Relaxed structures: Hf2TiN3

Films of Hf2TiN3 with (10-10) faces were cut to different thicknesses. Each has the bulk's composition, and bare surfaces. Indices refer to the conventional cell of the ordered crystal (P-3m1). On the cubic axes of the simpler crystal in which Ti and Hf aren't told apart, (10-10) is of the type {211}. The in-plane lattice was held at the bulk's, and all atoms relaxed.

Hf2TiN3 (P-3m1), relaxed in PBE (VASP):
{"group": "P-3m1", "cell": {"a": 3.159, "c": 7.655}, "sites": [["Hf", "2d", "1/3", "2/3", 0.3243], ["N", "1b", 0, 0, 0.5], ["N", "2d", "1/3", "2/3", 0.8412], ["Ti", "1a", 0, 0, 0]]}

The (10-10) surface of Hf2TiN3 (P-3m1), 5.5 Å film, relaxed in PBE (VASP):
12
Lattice="3.1594 0 0 0 7.6554 0 0 0 17.5603" pbc="T T F"
Hf 0 2.393 6.678
N 0 6.655 6.716
N 1.58 3.714 7.41
Ti 1.58 7.516 7.403
Hf 0 5.116 8.095
N 0 1.291 8.377
N 1.58 6.364 9.183
Hf 1.58 2.539 9.465
Ti 0 0.14 10.157
N 0 3.941 10.15
N 1.58 1.001 10.845
Hf 1.58 5.263 10.882

The (10-10) surface of Hf2TiN3 (P-3m1), 8.2 Å film, relaxed in PBE (VASP):
18
Lattice="3.1594 0 0 0 7.6554 0 0 0 20.2964" pbc="T T F"
Hf 0 2.451 6.645
N 0 6.64 6.754
N 1.58 3.743 7.372
Ti 1.58 7.526 7.403
Hf 0 5.126 8.188
N 0 1.271 8.365
N 1.58 6.436 9.198
Hf 1.58 2.487 9.313
Ti 0 0 10.148
N 0 3.828 10.148
Hf 1.58 5.169 10.983
N 1.58 1.219 11.098
N 0 6.385 11.931
Hf 0 2.53 12.108
Ti 1.58 0.129 12.893
N 1.58 3.913 12.924
N 0 1.015 13.542
Hf 0 5.205 13.651

The (10-10) surface of Hf2TiN3 (P-3m1), 10.9 Å film, relaxed in PBE (VASP):
24
Lattice="3.1594 0 0 0 7.6554 0 0 0 23.0326" pbc="T T F"
Hf 0 2.435 6.641
N 0 6.621 6.766
N 1.58 3.758 7.374
Ti 1.58 7.506 7.414
Hf 0 5.096 8.182
N 0 1.254 8.351
N 1.58 6.415 9.226
Hf 1.58 2.499 9.285
Ti 0 0.086 10.134
N 0 3.851 10.137
Hf 1.58 5.182 11.044
N 1.58 1.199 11.101
N 0 6.456 11.932
Hf 0 2.473 11.988
N 1.58 3.805 12.896
Ti 1.58 7.569 12.898
Hf 0 5.156 13.747
N 0 1.241 13.806
N 1.58 6.402 14.682
Hf 1.58 2.559 14.85
Ti 0 0.149 15.618
N 0 3.897 15.659
N 1.58 1.035 16.266
Hf 1.58 5.221 16.392
